Crystal record: YScTe (P4/nmm)

The starting structure is a calculated one from the Alexandria database (agm005671453).

Structure relaxed by r2SCAN in our DFT code. Also run on that structure: the hybrid HSE06 (our DFT code). Relaxed separately: PBEsol (our DFT code) and the machine-learned potential PET-OMat-S.

Computing times, on virtual CPUs of a shared AMD EPYC server
Method | k-points | One run
r2SCAN (our DFT code) | 9×9×5 | 38 s on 1 CPU
r2SCAN (VASP) | 9×9×5 | not given
PBEsol (our DFT code) | 9×9×5 | 23 s on 1 CPU
r2SCAN+SOC (our DFT code) | 9×9×5 | 2.1 min on 1 CPU
HLE17 (VASP) | 9×9×5 | not given
HSE06 (our DFT code) | 9×9×5 | 44 s on 8 CPUs
PET-OMat-S | n/a | under 1 s on 1 CPU
One run is the wall time to compute the 6-atom cell from scratch, at fixed geometry with those k-points, plus any analysis of its bands, orbitals and charges, which differs between methods.

HSE06 tends to make a metal's bands too wide and its moments too large, so a GGA is often nearer to measurement. The density of states is a broadened average over interpolated bands, and can be 20% or more from the value at the Fermi level itself.

The crystal is tetragonal (P4/nmm). Its primitive cell in POSCAR format:
YScTe
1.0
4.2441 0 0
0 4.2441 0
0 0 8.3564
Sc Y Te
2 2 2
Direct
0 0 0
0.5 0.5 0
0.5 0 0.362
0 0.5 0.638
0.5 0 0.7416
0 0.5 0.2584

At 0 K, PBEsol finds no imaginary vibration at the zone centre.

Formation energy (eV/atom): r2SCAN gives −1.026, PBEsol gives −0.972, PET-OMat-S gives −0.906
Volume per atom (Å³): r2SCAN gives 25.09, PBEsol gives 24.12, PET-OMat-S gives 25.20
Bulk modulus (GPa): PBEsol gives 75, PET-OMat-S gives 69
Density of states at E_F (states/eV per atom): r2SCAN gives 0.88, HSE06 gives 0.72, PBEsol gives 0.91
Shear modulus (GPa): PBEsol gives 37, PET-OMat-S gives 32
Debye temperature from elasticity (K): PBEsol gives 286, PET-OMat-S gives 269
Highest phonon at Γ (cm⁻¹): PBEsol gives 271, PET-OMat-S gives 264

It has no band gap in r2SCAN, and the states at the Fermi level are mainly Sc d. It has none in HSE06 either.